Relaxed structures: ScGa2YN4

In ScGa2YN4, every Ga atom was replaced by B or In. Each began in the structure of ScGa2YN4, and the atoms and the lattice relaxed within its symmetry.

ScGa2YN4 (Pmm2), relaxed in SOGGA (VASP):
{"group": "Pmm2", "cell": {"a": 3.376, "b": 6.781, "c": 4.714}, "sites": [["Ga", "2g", 0, 0.2592, 0.9999], ["N", "1a", 0, 0, 0.2023], ["N", "1b", 0, 0.5, 0.2423], ["N", "2h", 0.5, 0.2647, 0.7767], ["Sc", "1d", 0.5, 0.5, 0.5021], ["Y", "1c", 0.5, 0, 0.5002]]}

ScB2YN4 (Pmm2), unstable to distortion according to a learned potential, relaxed in PBEsol (VASP):
{"group": "Pmm2", "cell": {"a": 2.963, "b": 5.96, "c": 4.618}, "sites": [["B", "2g", 0, 0.2533, 0.9987], ["N", "1a", 0, 0, 0.1577], ["N", "1b", 0, 0.5, 0.198], ["N", "2h", 0.5, 0.2635, 0.8225], ["Sc", "1d", 0.5, 0.5, 0.5057], ["Y", "1c", 0.5, 0, 0.4961]]}

ScB2YN4 (Pmm2), unstable to distortion according to a learned potential, relaxed in r2SCAN (VASP):
{"group": "Pmm2", "cell": {"a": 2.984, "b": 6.009, "c": 4.634}, "sites": [["B", "2g", 0, 0.2513, 0.9983], ["N", "1a", 0, 0, 0.1575], ["N", "1b", 0, 0.5, 0.2009], ["N", "2h", 0.5, 0.2622, 0.8216], ["Sc", "1d", 0.5, 0.5, 0.5069], ["Y", "1c", 0.5, 0, 0.4949]]}

ScB2YN4 (Pmm2), unstable to distortion according to a learned potential, relaxed in SOGGA (VASP):
{"group": "Pmm2", "cell": {"a": 2.955, "b": 5.942, "c": 4.614}, "sites": [["B", "2g", 0, 0.2536, 0.9989], ["N", "1a", 0, 0, 0.1573], ["N", "1b", 0, 0.5, 0.1973], ["N", "2h", 0.5, 0.2636, 0.823], ["Sc", "1d", 0.5, 0.5, 0.5054], ["Y", "1c", 0.5, 0, 0.4962]]}

ScIn2YN4 (Pmm2), relaxed in HSE06 (VASP):
{"group": "Pmm2", "cell": {"a": 3.583, "b": 7.189, "c": 4.914}, "sites": [["In", "2g", 0, 0.259, 0.0001], ["N", "1a", 0, 0, 0.2317], ["N", "1b", 0, 0.5, 0.2701], ["N", "2h", 0.5, 0.2632, 0.7479], ["Sc", "1d", 0.5, 0.5, 0.5027], ["Y", "1c", 0.5, 0, 0.4993]]}

ScIn2YN4 (Pmm2), relaxed in PBEsol (VASP):
{"group": "Pmm2", "cell": {"a": 3.578, "b": 7.181, "c": 4.89}, "sites": [["In", "2g", 0, 0.2593, 0.0002], ["N", "1a", 0, 0, 0.2326], ["N", "1b", 0, 0.5, 0.2718], ["N", "2h", 0.5, 0.2636, 0.7466], ["Sc", "1d", 0.5, 0.5, 0.502], ["Y", "1c", 0.5, 0, 0.5]]}

ScIn2YN4 (Pmm2), relaxed in r2SCAN (VASP):
{"group": "Pmm2", "cell": {"a": 3.595, "b": 7.215, "c": 4.923}, "sites": [["In", "2g", 0, 0.2592, 0.0002], ["N", "1a", 0, 0, 0.2315], ["N", "1b", 0, 0.5, 0.2707], ["N", "2h", 0.5, 0.2635, 0.7477], ["Sc", "1d", 0.5, 0.5, 0.5025], ["Y", "1c", 0.5, 0, 0.4996]]}

ScIn2YN4 (Pmm2), relaxed in SOGGA (VASP):
{"group": "Pmm2", "cell": {"a": 3.573, "b": 7.172, "c": 4.871}, "sites": [["In", "2g", 0, 0.2593, 0.0002], ["N", "1a", 0, 0, 0.2322], ["N", "1b", 0, 0.5, 0.2717], ["N", "2h", 0.5, 0.2636, 0.7468], ["Sc", "1d", 0.5, 0.5, 0.5018], ["Y", "1c", 0.5, 0, 0.5002]]}

ScIn2YN4 (Pmm2), held on the lattice of ScGa2YN4, relaxed in HSE06 (VASP):
{"group": "Pmm2", "cell": {"a": 3.394, "b": 6.813, "c": 4.741}, "sites": [["In", "2g", 0, 0.2596, 0.0004], ["N", "1a", 0, 0, 0.2282], ["N", "1b", 0, 0.5, 0.27], ["N", "2h", 0.5, 0.2636, 0.7495], ["Sc", "1d", 0.5, 0.5, 0.5011], ["Y", "1c", 0.5, 0, 0.5008]]}

ScIn2YN4 (Pmm2), held on the lattice of ScGa2YN4, relaxed in PBEsol (VASP):
{"group": "Pmm2", "cell": {"a": 3.383, "b": 6.794, "c": 4.727}, "sites": [["In", "2g", 0, 0.2599, 0.0005], ["N", "1a", 0, 0, 0.2285], ["N", "1b", 0, 0.5, 0.2713], ["N", "2h", 0.5, 0.264, 0.7487], ["Sc", "1d", 0.5, 0.5, 0.5005], ["Y", "1c", 0.5, 0, 0.5013]]}

ScIn2YN4 (Pmm2), held on the lattice of ScGa2YN4, relaxed in r2SCAN (VASP):
{"group": "Pmm2", "cell": {"a": 3.4, "b": 6.828, "c": 4.745}, "sites": [["In", "2g", 0, 0.2599, 0.0005], ["N", "1a", 0, 0, 0.2274], ["N", "1b", 0, 0.5, 0.2706], ["N", "2h", 0.5, 0.2639, 0.7495], ["Sc", "1d", 0.5, 0.5, 0.5009], ["Y", "1c", 0.5, 0, 0.5011]]}

ScIn2YN4 (Pmm2), held on the lattice of ScGa2YN4, relaxed in SOGGA (VASP):
{"group": "Pmm2", "cell": {"a": 3.377, "b": 6.781, "c": 4.713}, "sites": [["In", "2g", 0, 0.26, 0.0006], ["N", "1a", 0, 0, 0.2282], ["N", "1b", 0, 0.5, 0.2714], ["N", "2h", 0.5, 0.264, 0.7487], ["Sc", "1d", 0.5, 0.5, 0.5004], ["Y", "1c", 0.5, 0, 0.5014]]}
